Relaxed structures: SiAs2O7

In SiAs2O7, every Si atom was replaced by Ge or Sn. Each began in the structure of SiAs2O7, and the atoms and the lattice relaxed within its symmetry.

SiAs2O7 (P63/m), unstable to distortion according to a learned potential, relaxed in HSE06 (VASP):
{"group": "P6_3/m", "cell": {"a": 4.867, "c": 12.63}, "sites": [["As", "4f", "1/3", "2/3", 0.6149], ["O", "2d", "1/3", "2/3", 0.75], ["O", "12i", 0.0321, 0.3096, 0.5824], ["Si", "2b", 0, 0, 0]]}

GeAs2O7 (P63/m), unstable to distortion according to a learned potential, relaxed in PBEsol (VASP):
{"group": "P6_3/m", "cell": {"a": 4.96, "c": 12.965}, "sites": [["As", "4f", "1/3", "2/3", 0.6168], ["Ge", "2b", 0, 0, 0], ["O", "2d", "1/3", "2/3", 0.75], ["O", "12i", 0.0201, 0.3174, 0.5858]]}

GeAs2O7 (P63/m), unstable to distortion according to a learned potential, relaxed in r2SCAN (VASP):
{"group": "P6_3/m", "cell": {"a": 4.949, "c": 12.908}, "sites": [["As", "4f", "1/3", "2/3", 0.6175], ["Ge", "2b", 0, 0, 0], ["O", "2d", "1/3", "2/3", 0.75], ["O", "12i", 0.025, 0.3192, 0.5858]]}

SnAs2O7 (P63/m), unstable to distortion according to a learned potential, relaxed in PBEsol (VASP):
{"group": "P6_3/m", "cell": {"a": 5.169, "c": 13.434}, "sites": [["As", "4f", "1/3", "2/3", 0.6213], ["O", "2d", "1/3", "2/3", 0.75], ["O", "12i", 0.0305, 0.3363, 0.5897], ["Sn", "2b", 0, 0, 0]]}

SnAs2O7 (P63/m), unstable to distortion according to a learned potential, relaxed in r2SCAN (VASP):
{"group": "P6_3/m", "cell": {"a": 5.164, "c": 13.372}, "sites": [["As", "4f", "1/3", "2/3", 0.6219], ["O", "2d", "1/3", "2/3", 0.75], ["O", "12i", 0.0362, 0.3377, 0.5898], ["Sn", "2b", 0, 0, 0]]}

GeAs2O7 (P63/m), held on the lattice of SiAs2O7, relaxed in HSE06 (VASP):
{"group": "P6_3/m", "cell": {"a": 4.867, "c": 12.629}, "sites": [["As", "4f", "1/3", "2/3", 0.6166], ["Ge", "2b", 0, 0, 0], ["O", "2d", "1/3", "2/3", 0.75], ["O", "12i", 0.0165, 0.318, 0.5862]]}

GeAs2O7 (P63/m), held on the lattice of SiAs2O7, relaxed in PBEsol (VASP):
{"group": "P6_3/m", "cell": {"a": 4.865, "c": 12.69}, "sites": [["As", "4f", "1/3", "2/3", 0.6157], ["Ge", "2b", 0, 0, 0], ["O", "2d", "1/3", "2/3", 0.75], ["O", "12i", 0.0061, 0.3152, 0.5867]]}

GeAs2O7 (P63/m), held on the lattice of SiAs2O7, relaxed in r2SCAN (VASP):
{"group": "P6_3/m", "cell": {"a": 4.851, "c": 12.64}, "sites": [["As", "4f", "1/3", "2/3", 0.6164], ["Ge", "2b", 0, 0, 0], ["O", "2d", "1/3", "2/3", 0.75], ["O", "12i", 0.0106, 0.317, 0.5866]]}
